Relaxed structures: Cu3Al

In Cu3Al, every Al atom was replaced by Co or Pt. Each began in the structure of Cu3Al, and the atoms and the lattice relaxed within its symmetry.

Cu3Al (Fm-3m), relaxed in PBE (VASP):
{"group": "Fm-3m", "cell": {"a": 5.859}, "sites": [["Al", "4a", 0, 0, 0], ["Cu", "4b", 0, 0, 0.5], ["Cu", "8c", 0.25, 0.25, 0.25]]}

Cu3Co (Fm-3m), spin-polarized, not the ground state, relaxed in PBEsol (GPAW):
{"group": "Fm-3m", "cell": {"a": 5.643}, "sites": [["Co", "4a", 0, 0, 0], ["Cu", "4b", 0, 0, 0.5], ["Cu", "8c", 0.25, 0.25, 0.25]]}

Cu3Co (Fm-3m), spin-polarized, not the ground state, relaxed in r2SCAN (VASP):
{"group": "Fm-3m", "cell": {"a": 5.712}, "sites": [["Co", "4a", 0, 0, 0], ["Cu", "4b", 0, 0, 0.5], ["Cu", "8c", 0.25, 0.25, 0.25]]}

Cu3Pt (Fm-3m), unstable to distortion according to a learned potential, relaxed in PBE (VASP):
{"group": "Fm-3m", "cell": {"a": 5.931}, "sites": [["Cu", "4b", 0, 0, 0.5], ["Cu", "8c", 0.25, 0.25, 0.25], ["Pt", "4a", 0, 0, 0]]}

Cu3Pt (Fm-3m), unstable to distortion according to a learned potential, relaxed in PBEsol (GPAW):
{"group": "Fm-3m", "cell": {"a": 5.843}, "sites": [["Cu", "4b", 0, 0, 0.5], ["Cu", "8c", 0.25, 0.25, 0.25], ["Pt", "4a", 0, 0, 0]]}

Cu3Co (Fm-3m), held on the lattice of Cu3Al, spin-polarized, relaxed in PBE (VASP):
{"group": "Fm-3m", "cell": {"a": 5.859}, "sites": [["Co", "4a", 0, 0, 0], ["Cu", "4b", 0, 0, 0.5], ["Cu", "8c", 0.25, 0.25, 0.25]]}

Cu3Co (Fm-3m), held on the lattice of Cu3Al, spin-polarized, relaxed in PBEsol (GPAW):
{"group": "Fm-3m", "cell": {"a": 5.78}, "sites": [["Co", "4a", 0, 0, 0], ["Cu", "4b", 0, 0, 0.5], ["Cu", "8c", 0.25, 0.25, 0.25]]}

Cu3Co (Fm-3m), held on the lattice of Cu3Al, spin-polarized, relaxed in r2SCAN (VASP):
{"group": "Fm-3m", "cell": {"a": 5.783}, "sites": [["Co", "4a", 0, 0, 0], ["Cu", "4b", 0, 0, 0.5], ["Cu", "8c", 0.25, 0.25, 0.25]]}
